Computed properties of MgGa2N2 (R-3m)

MgGa2N2 was derived from MgIn2N2 (R-3m) by replacing In by Ga.

How was it computed?
The geometry is from PBE (VASP, 520 eV cutoff) under symmetry constraints. Values from the machine-learned potential MACE-MPA-0 follow a separate relaxation.

Computing times, on virtual CPUs of a shared server
Method | k-points | One run
PBE (VASP) | 12×12×12 | 5.5 min on 1 CPU
MACE-MPA-0 | n/a | under 1 s on 1 CPU
One run is the wall time to compute the 5-atom cell from scratch, at fixed geometry with those k-points, plus any analysis of its bands, orbitals and charges, which differs between methods.

Where are the atoms?
The crystal is trigonal (R-3m). Its primitive cell in POSCAR format:
MgGa2N2
1.0
1.5568 2.6964 0
-1.5568 2.6964 0
0 -1.7976 7.1403
N Mg Ga
2 1 2
Direct
0.2694 0.2694 0.8082
0.7306 0.7306 0.1918
0 0 0
0.442 0.442 0.3261
0.558 0.558 0.6739

Mg has 6 N at 2.26 Å; Ga has 3 N at 2.04 Å.

What does the calculation predict?
Property | Method and value
Band gap (eV) | PBE gives 1.40
Formation energy (eV/atom) | PBE gives −0.495, MACE-MPA-0 gives −0.446
Volume per atom (Å³) | PBE gives 11.99, MACE-MPA-0 gives 11.92
Bulk modulus (GPa) | MACE-MPA-0 gives 85
Harmonic-mean electron mass (m_e) | PBE gives 0.157
Harmonic-mean hole mass (m_e) | PBE gives 0.29

In PBE the gap is direct; the valence edge is mainly N p; the conduction edge is mainly Ga s and N s.

What is known of its stability?
At 0 K, MACE-MPA-0 finds no imaginary vibration in a supercell of 80 atoms.